Relaxed structures: TiSiO4

Hydrostatic pressure was applied to TiSiO4. The atoms and the lattice relaxed at each pressure.

TiSiO4 (P2), unstable to distortion according to a learned potential, relaxed in optB88-vdW (SIESTA):
{"group": "P2", "cell": {"a": 5.31, "b": 9.168, "c": 5.682, "beta": 93.6}, "sites": [["O", "1a", 0, 0.1584, 0], ["O", "1a", 0, 0.7712, 0], ["O", "1c", 0.5, 0.2502, 0], ["O", "1c", 0.5, 0.6659, 0], ["O", "2e", 0.1212, 0.3922, 0.756], ["O", "2e", 0.2452, 0.6218, 0.4261], ["O", "2e", 0.2748, 0.133, 0.6108], ["O", "2e", 0.3737, 0.933, 0.2866], ["Si", "1d", 0.5, 0.035, 0.5], ["Si", "2e", 0.2263, 0.2314, 0.8475], ["Ti", "1b", 0, 0.4961, 0.5], ["Ti", "2e", 0.2819, 0.7503, 0.1884]]}

TiSiO4 (P2), at 5 GPa, relaxed in r2SCAN (our DFT code):
{"group": "P2", "cell": {"a": 5.205, "b": 8.788, "c": 5.418, "beta": 95.59}, "sites": [["O", "1a", 0, 0.1478, 0], ["O", "1a", 0, 0.7621, 0], ["O", "1c", 0.5, 0.2427, 0], ["O", "1c", 0.5, 0.6428, 0], ["O", "2e", 0.1048, 0.3943, 0.7708], ["O", "2e", 0.254, 0.6353, 0.4605], ["O", "2e", 0.2656, 0.1417, 0.589], ["O", "2e", 0.4012, 0.936, 0.2663], ["Si", "1d", 0.5, 0.0408, 0.5], ["Si", "2e", 0.2189, 0.2279, 0.8462], ["Ti", "1b", 0, 0.5036, 0.5], ["Ti", "2e", 0.2967, 0.7449, 0.1895]]}

TiSiO4 (P2), at 5 GPa, relaxed in PBEsol (our DFT code):
{"group": "P2", "cell": {"a": 5.209, "b": 8.777, "c": 5.4, "beta": 95.84}, "sites": [["O", "1a", 0, 0.1456, 0], ["O", "1a", 0, 0.7602, 0], ["O", "1c", 0.5, 0.2433, 0], ["O", "1c", 0.5, 0.6413, 0], ["O", "2e", 0.1022, 0.3954, 0.7717], ["O", "2e", 0.2555, 0.6361, 0.4626], ["O", "2e", 0.2632, 0.1425, 0.5852], ["O", "2e", 0.4026, 0.9356, 0.2635], ["Si", "1d", 0.5, 0.0408, 0.5], ["Si", "2e", 0.2175, 0.2279, 0.8457], ["Ti", "1b", 0, 0.5053, 0.5], ["Ti", "2e", 0.2978, 0.7442, 0.1892]]}

TiSiO4 (P2), at 5 GPa, relaxed in optB88-vdW (SIESTA):
{"group": "P2", "cell": {"a": 5.233, "b": 8.54, "c": 5.35, "beta": 98.63}, "sites": [["O", "1a", 0, 0.1329, 0], ["O", "1a", 0, 0.7445, 0], ["O", "1c", 0.5, 0.2482, 0], ["O", "1c", 0.5, 0.6235, 0], ["O", "2e", 0.0779, 0.3979, 0.7793], ["O", "2e", 0.2539, 0.1479, 0.5687], ["O", "2e", 0.2633, 0.651, 0.4944], ["O", "2e", 0.4127, 0.938, 0.2469], ["Si", "1d", 0.5, 0.0442, 0.5], ["Si", "2e", 0.2079, 0.2249, 0.843], ["Ti", "1b", 0, 0.5151, 0.5], ["Ti", "2e", 0.3121, 0.736, 0.1937]]}
